Tetragonal Ta4Os2NiPdSn4 from first principles

Ta4Os2NiPdSn4 was derived from Ta2RuNiSn2 (I-42d) by replacing 50% of the Ni by Pd in an ordered pattern, then replacing Ru by Os.

How was it computed?
HSE06: hybrid DFT (our DFT code), gave the structure
r2SCAN: meta-GGA DFT (our DFT code), relaxed for itself
MACE-MPA-0: machine-learned potential, relaxed for itself

Computing times, on virtual CPUs of a shared Intel Xeon server
Method | k-points | One run
HSE06 (our DFT code) | 6×6×6 | 3.1 min on 12 CPUs
HSE06 (VASP) | 3×3×3 | not given
r2SCAN (our DFT code) | 6×6×6 | 4 min on 2 CPUs
r2SCAN+rVV10 (our DFT code) | 6×6×6 | 2.7 min on 2 CPUs
HSEsol (our DFT code) | 3×3×3 | 3.3 min on 2 CPUs
MACE-MPA-0 | n/a | under 1 s on 1 CPU
One run is the wall time to compute the 12-atom cell from scratch, at fixed geometry with those k-points, plus any analysis of its bands, orbitals and charges, which differs between methods. Semilocal runs correct the energies, forces and stresses of HSE06 (VASP) and HSEsol (our DFT code) for a coarse k-mesh, and a single run's time leaves them out.

The properties listed below are for a state with no moment on Ni. Spin-orbit coupling is left out of the properties listed below, though the crystal holds Os.

Where are the atoms?
The crystal is tetragonal, I-4 (No. 82), with a = 6.139 Å, c = 12.266 Å. Its sites are Pd 2c (0, 1/2, 1/4); Ni 2a (0, 0, 0); Os 2d (1/2, 0, 1/4), 2b (0, 0, 1/2); Sn 8g (0.239, 0.244, 0.1219); Ta 8g (0.253, 0.242, 0.3763).

What does the calculation predict?
Property | Method and value
Band gap (eV) | HSE06 gives 0.84, r2SCAN gives 0.63
Formation energy (eV/atom) | HSE06 gives −0.330, r2SCAN gives −0.259, MACE-MPA-0 gives −0.097
Volume per atom (Å³) | HSE06 gives 19.26, r2SCAN gives 19.41, MACE-MPA-0 gives 19.34
Bulk modulus (GPa) | MACE-MPA-0 gives 178
Harmonic-mean electron mass (m_e) | HSE06 gives 0.593, r2SCAN gives 0.674
Harmonic-mean hole mass (m_e) | HSE06 gives 0.76

In HSE06 the gap is indirect. PBEsol in our DFT code disagrees on the harmonic-mean hole mass, giving 0.44 m_e.

What is known of its stability?
At 0 K, PBEsol in our DFT code finds no imaginary vibration at the zone centre.